Relaxed structures: RhAl

Biaxial strain was applied to RhAl in the (110) plane. Positive strain is tensile. The atoms and the rest of the lattice relaxed, so that the only stress is the imposed one.

RhAl (Pm-3m), relaxed in TPSS (VASP):
{"group": "Pm-3m", "cell": {"a": 2.988}, "sites": [["Al", "1b", 0.5, 0.5, 0.5], ["Rh", "1a", 0, 0, 0]]}

RhAl (Pm-3m), -2% biaxial strain in the (110) plane, relaxed in r2SCAN (VASP):
{"group": "Cmmm", "cell": {"a": 4.127, "b": 4.273, "c": 2.918}, "sites": [["Al", "2c", 0, 0.5, 0.5], ["Rh", "2a", 0, 0, 0]]}

RhAl (Pm-3m), -2% biaxial strain in the (110) plane, relaxed in PBEsol (GPAW):
{"group": "Cmmm", "cell": {"a": 4.132, "b": 4.281, "c": 2.922}, "sites": [["Al", "2c", 0, 0.5, 0.5], ["Rh", "2a", 0, 0, 0]]}

RhAl (Pm-3m), -2% biaxial strain in the (110) plane, relaxed in TPSS (VASP):
{"group": "Cmmm", "cell": {"a": 4.141, "b": 4.288, "c": 2.928}, "sites": [["Al", "2c", 0, 0.5, 0.5], ["Rh", "2a", 0, 0, 0]]}

RhAl (Pm-3m), -1% biaxial strain in the (110) plane, relaxed in r2SCAN (VASP):
{"group": "Cmmm", "cell": {"a": 4.169, "b": 4.242, "c": 2.948}, "sites": [["Al", "2c", 0, 0.5, 0.5], ["Rh", "2a", 0, 0, 0]]}

RhAl (Pm-3m), -1% biaxial strain in the (110) plane, relaxed in PBEsol (GPAW):
{"group": "Cmmm", "cell": {"a": 4.174, "b": 4.249, "c": 2.952}, "sites": [["Al", "2c", 0, 0.5, 0.5], ["Rh", "2a", 0, 0, 0]]}

RhAl (Pm-3m), -1% biaxial strain in the (110) plane, relaxed in TPSS (VASP):
{"group": "Cmmm", "cell": {"a": 4.183, "b": 4.257, "c": 2.958}, "sites": [["Al", "2c", 0, 0.5, 0.5], ["Rh", "2a", 0, 0, 0]]}

RhAl (Pm-3m), +1% biaxial strain in the (110) plane, relaxed in r2SCAN (VASP):
{"group": "Cmmm", "cell": {"a": 4.18, "b": 4.253, "c": 3.007}, "sites": [["Al", "2c", 0, 0.5, 0.5], ["Rh", "2a", 0, 0, 0]]}

RhAl (Pm-3m), +1% biaxial strain in the (110) plane, relaxed in PBEsol (GPAW):
{"group": "Cmmm", "cell": {"a": 4.183, "b": 4.258, "c": 3.011}, "sites": [["Al", "2c", 0, 0.5, 0.5], ["Rh", "2a", 0, 0, 0]]}

RhAl (Pm-3m), +1% biaxial strain in the (110) plane, relaxed in TPSS (VASP):
{"group": "Cmmm", "cell": {"a": 4.194, "b": 4.268, "c": 3.018}, "sites": [["Al", "2c", 0, 0.5, 0.5], ["Rh", "2a", 0, 0, 0]]}

RhAl (Pm-3m), +2% biaxial strain in the (110) plane, relaxed in r2SCAN (VASP):
{"group": "Cmmm", "cell": {"a": 4.147, "b": 4.295, "c": 3.037}, "sites": [["Al", "2c", 0, 0.5, 0.5], ["Rh", "2a", 0, 0, 0]]}

RhAl (Pm-3m), +2% biaxial strain in the (110) plane, relaxed in PBEsol (GPAW):
{"group": "Cmmm", "cell": {"a": 4.149, "b": 4.301, "c": 3.041}, "sites": [["Al", "2c", 0, 0.5, 0.5], ["Rh", "2a", 0, 0, 0]]}

RhAl (Pm-3m), +2% biaxial strain in the (110) plane, relaxed in TPSS (VASP):
{"group": "Cmmm", "cell": {"a": 4.161, "b": 4.31, "c": 3.048}, "sites": [["Al", "2c", 0, 0.5, 0.5], ["Rh", "2a", 0, 0, 0]]}

RhAl (Pm-3m), +2% biaxial strain in the (110) plane, other dimensions held, relaxed in r2SCAN (VASP):
{"group": "Cmmm", "cell": {"a": 4.211, "b": 4.295, "c": 3.037}, "sites": [["Al", "2c", 0, 0.5, 0.5], ["Rh", "2a", 0, 0, 0]]}

RhAl (Pm-3m), +2% biaxial strain in the (110) plane, other dimensions held, relaxed in PBEsol (GPAW):
{"group": "Cmmm", "cell": {"a": 4.216, "b": 4.301, "c": 3.041}, "sites": [["Al", "2c", 0, 0.5, 0.5], ["Rh", "2a", 0, 0, 0]]}

RhAl (Pm-3m), +2% biaxial strain in the (110) plane, other dimensions held, relaxed in TPSS (VASP):
{"group": "Cmmm", "cell": {"a": 4.226, "b": 4.31, "c": 3.048}, "sites": [["Al", "2c", 0, 0.5, 0.5], ["Rh", "2a", 0, 0, 0]]}
